Relaxed structures: Ga2Al2N3P

A uniaxial stress strained Ga2Al2N3P along [001]. Positive strain is tensile. Indices refer to the conventional cell of the ordered crystal (Cm). The atoms and the rest of the lattice relaxed, so that the only stress is the imposed one.

Ga2Al2N3P (Cm), relaxed in r2SCAN (VASP):
{"group": "Cm", "cell": {"a": 12.299, "b": 3.317, "c": 5.738, "beta": 117.44}, "sites": [["Al", "2a", 0.0007, 0, 0.3033], ["Al", "2a", 0.2259, 0.5, 0.3989], ["Ga", "2a", 0.0183, 0.5, 0.8762], ["Ga", "2a", 0.2538, 0, 0.9167], ["N", "2a", 0.1763, 0, 0.4975], ["N", "2a", 0.1987, 0.5, 0.0368], ["N", "2a", 0.4437, 0, 0.1165], ["P", "2a", 0.4326, 0.5, 0.6042]]}

Ga2Al2N3P (Cm), relaxed in PBEsol (Quantum ESPRESSO):
{"group": "Cm", "cell": {"a": 12.294, "b": 3.317, "c": 5.731, "beta": 117.42}, "sites": [["Al", "2a", 0.0002, 0, 0.3022], ["Al", "2a", 0.2256, 0.5, 0.3991], ["Ga", "2a", 0.0194, 0.5, 0.8779], ["Ga", "2a", 0.2538, 0, 0.9158], ["N", "2a", 0.1762, 0, 0.4989], ["N", "2a", 0.1994, 0.5, 0.0363], ["N", "2a", 0.443, 0, 0.115], ["P", "2a", 0.4325, 0.5, 0.6048]]}

Ga2Al2N3P (Cm), -2% uniaxial strain along [001], relaxed in r2SCAN (VASP):
{"group": "Cm", "cell": {"a": 12.257, "b": 3.339, "c": 5.623, "beta": 116.76}, "sites": [["Al", "2a", 0.0005, 0, 0.3029], ["Al", "2a", 0.225, 0.5, 0.3986], ["Ga", "2a", 0.0196, 0.5, 0.8749], ["Ga", "2a", 0.2552, 0, 0.9165], ["N", "2a", 0.1757, 0, 0.4963], ["N", "2a", 0.199, 0.5, 0.0339], ["N", "2a", 0.4442, 0, 0.1196], ["P", "2a", 0.431, 0.5, 0.6072]]}

Ga2Al2N3P (Cm), -2% uniaxial strain along [001], relaxed in PBEsol (Quantum ESPRESSO):
{"group": "Cm", "cell": {"a": 12.248, "b": 3.339, "c": 5.616, "beta": 116.68}, "sites": [["Al", "2a", 0.2245, 0.5, 0.3987], ["Al", "2a", 0.4999, 0.5, 0.302], ["Ga", "2a", 0.0208, 0.5, 0.8764], ["Ga", "2a", 0.2554, 0, 0.9156], ["N", "2a", 0.1755, 0, 0.4973], ["N", "2a", 0.1998, 0.5, 0.0333], ["N", "2a", 0.4435, 0, 0.1184], ["P", "2a", 0.4307, 0.5, 0.6083]]}

Ga2Al2N3P (Cm), -1% uniaxial strain along [001], relaxed in r2SCAN (VASP):
{"group": "Cm", "cell": {"a": 12.279, "b": 3.328, "c": 5.68, "beta": 117.11}, "sites": [["Al", "2a", 0.0006, 0, 0.3032], ["Al", "2a", 0.2255, 0.5, 0.3987], ["Ga", "2a", 0.0189, 0.5, 0.8758], ["Ga", "2a", 0.2545, 0, 0.9164], ["N", "2a", 0.176, 0, 0.4969], ["N", "2a", 0.1988, 0.5, 0.0353], ["N", "2a", 0.4439, 0, 0.1181], ["P", "2a", 0.4318, 0.5, 0.6057]]}

Ga2Al2N3P (Cm), -1% uniaxial strain along [001], relaxed in PBEsol (Quantum ESPRESSO):
{"group": "Cm", "cell": {"a": 12.273, "b": 3.328, "c": 5.673, "beta": 117.06}, "sites": [["Al", "2a", 0, 0, 0.3021], ["Al", "2a", 0.2251, 0.5, 0.3989], ["Ga", "2a", 0.0201, 0.5, 0.8772], ["Ga", "2a", 0.2545, 0, 0.9157], ["N", "2a", 0.1758, 0, 0.4982], ["N", "2a", 0.1996, 0.5, 0.0349], ["N", "2a", 0.4432, 0, 0.1166], ["P", "2a", 0.4316, 0.5, 0.6065]]}

Ga2Al2N3P (Cm), +1% uniaxial strain along [001], relaxed in r2SCAN (VASP):
{"group": "Cm", "cell": {"a": 12.315, "b": 3.31, "c": 5.795, "beta": 117.79}, "sites": [["Al", "2a", 0.0009, 0, 0.3033], ["Al", "2a", 0.2264, 0.5, 0.3991], ["Ga", "2a", 0.0176, 0.5, 0.8768], ["Ga", "2a", 0.253, 0, 0.917], ["N", "2a", 0.1766, 0, 0.4977], ["N", "2a", 0.1986, 0.5, 0.0381], ["N", "2a", 0.4434, 0, 0.115], ["P", "2a", 0.4335, 0.5, 0.603]]}

Ga2Al2N3P (Cm), +1% uniaxial strain along [001], relaxed in PBEsol (Quantum ESPRESSO):
{"group": "Cm", "cell": {"a": 12.315, "b": 3.307, "c": 5.788, "beta": 117.76}, "sites": [["Al", "2a", 0.0004, 0, 0.3023], ["Al", "2a", 0.226, 0.5, 0.3993], ["Ga", "2a", 0.0187, 0.5, 0.8785], ["Ga", "2a", 0.2531, 0, 0.9161], ["N", "2a", 0.1765, 0, 0.4994], ["N", "2a", 0.1993, 0.5, 0.0376], ["N", "2a", 0.4428, 0, 0.1135], ["P", "2a", 0.4333, 0.5, 0.6033]]}

Ga2Al2N3P (Cm), +2% uniaxial strain along [001], relaxed in r2SCAN (VASP):
{"group": "Cm", "cell": {"a": 12.328, "b": 3.301, "c": 5.852, "beta": 118.1}, "sites": [["Al", "2a", 0.0009, 0, 0.3034], ["Al", "2a", 0.2269, 0.5, 0.3992], ["Ga", "2a", 0.0169, 0.5, 0.8774], ["Ga", "2a", 0.2523, 0, 0.9172], ["N", "2a", 0.1768, 0, 0.4977], ["N", "2a", 0.1985, 0.5, 0.0392], ["N", "2a", 0.4432, 0, 0.1137], ["P", "2a", 0.4344, 0.5, 0.6021]]}

Ga2Al2N3P (Cm), +2% uniaxial strain along [001], relaxed in PBEsol (Quantum ESPRESSO):
{"group": "Cm", "cell": {"a": 12.335, "b": 3.296, "c": 5.845, "beta": 118.08}, "sites": [["Al", "2a", 0.0006, 0, 0.3024], ["Al", "2a", 0.2264, 0.5, 0.3994], ["Ga", "2a", 0.0181, 0.5, 0.8791], ["Ga", "2a", 0.2525, 0, 0.9165], ["N", "2a", 0.1768, 0, 0.4997], ["N", "2a", 0.1991, 0.5, 0.0389], ["N", "2a", 0.4426, 0, 0.112], ["P", "2a", 0.434, 0.5, 0.6018]]}

Ga2Al2N3P (Cm), +2% uniaxial strain along [001], other dimensions held, relaxed in r2SCAN (VASP):
{"group": "Cm", "cell": {"a": 12.351, "b": 3.318, "c": 5.852, "beta": 117.91}, "sites": [["Al", "2a", 0.001, 0, 0.3035], ["Al", "2a", 0.2268, 0.5, 0.399], ["Ga", "2a", 0.0169, 0.5, 0.877], ["Ga", "2a", 0.2526, 0, 0.9177], ["N", "2a", 0.1767, 0, 0.4967], ["N", "2a", 0.1984, 0.5, 0.0387], ["N", "2a", 0.4434, 0, 0.1146], ["P", "2a", 0.4343, 0.5, 0.6029]]}

Ga2Al2N3P (Cm), +2% uniaxial strain along [001], other dimensions held, relaxed in PBEsol (Quantum ESPRESSO):
{"group": "Cm", "cell": {"a": 12.347, "b": 3.317, "c": 5.845, "beta": 117.89}, "sites": [["Al", "2a", 0.0006, 0, 0.3025], ["Al", "2a", 0.2262, 0.5, 0.3991], ["Ga", "2a", 0.018, 0.5, 0.8785], ["Ga", "2a", 0.2527, 0, 0.9169], ["N", "2a", 0.1767, 0, 0.4986], ["N", "2a", 0.199, 0.5, 0.0383], ["N", "2a", 0.4429, 0, 0.1131], ["P", "2a", 0.434, 0.5, 0.603]]}
